Zn4TaNbO9 (P3c1)

This crystal was modelled from Mg4Ta2O9 (P-3c1) by replacing 50% of the Ta by Nb in an ordered pattern, then replacing Mg by Zn.

How was it computed?
r2SCAN: meta-GGA DFT (VASP), gave the structure
HSE06: hybrid DFT (VASP), at the r2SCAN geometry
PBEsol: plane-wave DFT (VASP), relaxed for itself

Computing times, on virtual CPUs of a shared AMD EPYC server
Method | k-points | One run
r2SCAN (VASP) | 5×5×2 | 6.9 min on 16 CPUs
PBEsol (VASP) | 5×5×2 | 3.2 min on 8 CPUs
HSE06 (VASP) | 3×3×1 | 15 min on 16 CPUs
One run is the wall time to compute the 30-atom cell from scratch, at fixed geometry with those k-points, plus any analysis of its bands, orbitals and charges, which differs between methods.

Where are the atoms?
Trigonal, P3c1 (No. 158), with a = 5.182 Å, c = 14.161 Å
O 6d (0.2864, 0.0003, 0.2505), 6d (0.3192, 0.3412, 0.4164), 6d (0.3416, 0.3198, 0.0845)
Zn 2b (1/3, 2/3, 0.0150), 2c (2/3, 1/3, 0.4831), 2b (1/3, 2/3, 0.3008), 2c (2/3, 1/3, 0.1999)
Nb 2a (0, 0, 0.1390)
Ta 2a (0, 0, 0.3581)

Ta has 6 O at 1.90 to 2.13 Å; Nb has 6 O at 1.88 to 2.17 Å; Zn has 6 O at 1.99 to 2.32 Å.

What is known of its stability?
At 0 K, the machine-learned potential PET-OMat-S finds no imaginary vibration at the zone centre.

What does the calculation predict?
Property | r2SCAN | HSE06 | PBEsol
Band gap (eV) | 3.29 | 4.49 | 2.75
Formation energy (eV/atom) | −2.290 | n/a | −2.095
Volume per atom (Å³) | 10.98 | n/a | 10.91
Harmonic-mean electron mass (m_e) | 0.700 | n/a | 0.567

In r2SCAN the gap is nearly direct; the valence edge is mainly O p and Zn d; the conduction edge is mainly Nb d and Ta d.